Pt8PdAl2 (C2/m)

The starting structure is a calculated one from the Alexandria database (agm005967337).

Our DFT code relaxed the cell in r2SCAN, with our DFT code's soft PAW datasets, plane waves to 500 eV, Gaussian smearing of 0.1 eV. That geometry also served for the hybrid HSE06 (our DFT code). A copy was also relaxed with PBEsol (our DFT code) and the machine-learned potential PET-OMat-S.

Computing times, on virtual CPUs of a shared AMD EPYC server
Method | k-points | One run
r2SCAN (our DFT code) | 8×5×8 | 2.1 min on 1 CPU
r2SCAN (VASP) | 8×5×8 | not given
PBEsol (our DFT code) | 8×5×8 | 76 s on 1 CPU
r2SCAN+SOC (our DFT code) | 8×5×8 | 80 s on 6 CPUs
HSE06 (our DFT code) | 8×5×8 | 62 s on 12 CPUs
PET-OMat-S | n/a | under 1 s on 1 CPU
One run is the wall time to compute the 11-atom cell from scratch, at fixed geometry with those k-points, plus any analysis of its bands, orbitals and charges, which differs between methods.

HSE06 tends to make a metal's bands too wide and its moments too large, so a GGA is often nearer to measurement. The density of states is a broadened average over interpolated bands, and can be 20% or more from the value at the Fermi level itself.

The crystal is monoclinic (C2/m). Its primitive cell in fractional coordinates:
a, b, c = 3.918, 6.264, 7.272 Å; α, β, γ = 106.58°, 105.63°, 90°
Al 0.7231 0.6536 0.4463
Al 0.2769 0.3464 0.5537
Pd 0 0 0
Pt 0.8997 0.5343 0.7993
Pt 0.1003 0.4657 0.2007
Pt 0.8202 0.0753 0.6404
Pt 0.1798 0.9247 0.3596
Pt 0.65 0.2174 0.3
Pt 0.35 0.7826 0.7
Pt 0.5476 0.7264 0.0952
Pt 0.4524 0.2736 0.9048

Property | r2SCAN | HSE06 | PBEsol | PET-OMat-S
Formation energy (eV/atom) | −0.509 | n/a | −0.477 | −0.488
Volume per atom (Å³) | 14.92 | n/a | 14.70 | 15.24
Bulk modulus (GPa) | n/a | n/a | 246 | 210
Density of states within 0.4 eV of E_F (states/eV per atom) | 0.67 | 0.50 | 0.73 | n/a
Shear modulus (GPa) | n/a | n/a | 76 | 58
Debye temperature from elasticity (K) | n/a | n/a | 284 | 251
Highest phonon at Γ (cm⁻¹) | n/a | n/a | 311 | 303

It has no band gap in r2SCAN, and the states at the Fermi level are mainly Pt d. It has none in HSE06 either.

At 0 K, PBEsol finds no imaginary vibration at the zone centre.